Relaxed structures: CaLaO4

Films of CaLaO4 with (010) faces were cut to different thicknesses. Each has the bulk's composition, and bare surfaces. Indices refer to the conventional cell of the ordered crystal (Cm). The in-plane lattice was held at the bulk's, and all atoms relaxed.

The (010) surface of CaLaO4 (Cm), 4.0 Å film, relaxed in PBEsol (Quantum ESPRESSO):
12
Lattice="6.4922 0.0001 0 -0.8554 6.7504 0 0 0 14.9949" pbc="T T F"
O -0.185 5.566 6.429
O 4.896 0.829 6.508
O 4.085 1.927 6.543
La 1.997 5.853 6.518
O 1.824 3.624 6.703
Ca 6.04 3.389 6.855
Ca 6.468 0.014 8.14
O 2.252 0.249 8.292
La 2.424 2.477 8.477
O 4.468 4.204 8.487
O 3.657 5.303 8.452
O 0.243 2.19 8.566

The (010) surface of CaLaO4 (Cm), 6.0 Å film, relaxed in PBEsol (Quantum ESPRESSO):
18
Lattice="6.4922 0.0001 0 -0.8554 6.7504 0 0 0 16.9898" pbc="T T F"
O 4.851 0.731 6.411
O 4.144 1.878 6.462
La 1.975 5.866 6.538
O 1.809 3.674 6.594
O -0.186 5.648 6.577
Ca 6.037 3.43 6.754
O 2.372 0.198 8.495
O 0.162 2.238 8.495
La 2.487 2.568 8.495
O 4.522 4.167 8.495
O 3.576 5.226 8.495
Ca 5.59 6.711 8.495
Ca 6.037 3.43 10.236
O 1.809 3.674 10.396
O -0.186 5.648 10.413
O 4.144 1.878 10.528
La 1.975 5.866 10.452
O 4.851 0.731 10.578

The (010) surface of CaLaO4 (Cm), 8.0 Å film, relaxed in PBEsol (Quantum ESPRESSO):
24
Lattice="6.4922 0.0001 0 -0.8554 6.7504 0 0 0 18.9847" pbc="T T F"
O 4.858 0.757 6.498
O 4.141 1.901 6.47
La 1.963 5.874 6.521
O 1.798 3.675 6.605
O -0.197 5.644 6.554
Ca 6.039 3.43 6.816
O 2.351 0.21 8.449
O 3.587 5.202 8.444
La 2.486 2.548 8.481
O 4.513 4.157 8.479
Ca 5.592 6.714 8.479
O 0.185 2.262 8.574
O -0.243 5.637 10.411
O 4.941 0.782 10.505
O 4.015 1.827 10.541
Ca 6.019 3.339 10.506
O 1.923 3.585 10.536
La 2.058 5.924 10.504
Ca 6.466 0.055 12.169
O 2.226 0.3 12.379
O 0.23 2.268 12.431
La 2.39 2.499 12.464
O 4.43 4.133 12.486
O 3.713 5.276 12.514
